Trigonal PbZrCO from first principles

PbZrCO was modelled from PbSnCS (P3m1; itself made from GaN by substitution) by replacing S by O, then replacing Sn by Zr.

The geometry is from rev-vdW-DF2 (VASP, 520 eV cutoff) under symmetry constraints. Single-point runs followed with rSCAN (GPAW).

Computing times, on virtual CPUs of a shared server
Method | k-points | One run
rev-vdW-DF2 (VASP) | 12×12×6 | not given
rSCAN (GPAW) | 12×12×6 | 4.7 min on 2 CPUs
One run is the wall time to compute the 4-atom cell from scratch, at fixed geometry with those k-points, plus any analysis of its bands, orbitals and charges, which differs between methods.

A machine-learned potential finds that this structure, once disturbed, distorts and gains at least 134 meV per atom. Spin-orbit coupling is left out of the properties listed below, though the crystal holds Pb. The formation energy's elemental references include diamond-cubic C.

Property | Method and value
Band gap (eV) | rev-vdW-DF2 gives 0.30, rSCAN gives 0.43
Formation energy (eV/atom) | rev-vdW-DF2 gives −0.650
Volume per atom (Å³) | rev-vdW-DF2 gives 18.96
Harmonic-mean electron mass (m_e) | rev-vdW-DF2 gives 0.642
Harmonic-mean hole mass (m_e) | rev-vdW-DF2 gives 2.06

In rev-vdW-DF2 the gap is indirect; the valence edge is mainly O p and C p.

The crystal is trigonal (P3m1). Its primitive cell in POSCAR format:
PbZrCO
1.0
3.7524 0 0
-1.8762 3.2497 0
0 0 6.2196
C O Zr Pb
1 1 1 1
Direct
0 0 0.9193
0.6667 0.3333 0.3302
0.6667 0.3333 0.0011
0 0 0.4994

Zr has 3 C at 2.23 and 1 O at 2.05 Å; Pb has 1 C at 2.61 and 3 O at 2.41 Å.